Relaxed structures: TiAl

In TiAl, every Al atom was replaced by Fe, Ni or In. Each began in the structure of TiAl, and the atoms and the lattice relaxed within its symmetry.

TiNi (P4/mmm), unstable to distortion according to a learned potential, relaxed in PBEsol (VASP):
{"group": "P4/mmm", "cell": {"a": 3.0, "c": 2.901}, "sites": [["Ni", "1d", 0.5, 0.5, 0.5], ["Ti", "1a", 0, 0, 0]]}

TiIn (P4/mmm), held on the lattice of TiAl, relaxed in PBEsol (VASP):
{"group": "P4/mmm", "cell": {"a": 2.797, "c": 4.031}, "sites": [["In", "1d", 0.5, 0.5, 0.5], ["Ti", "1a", 0, 0, 0]]}
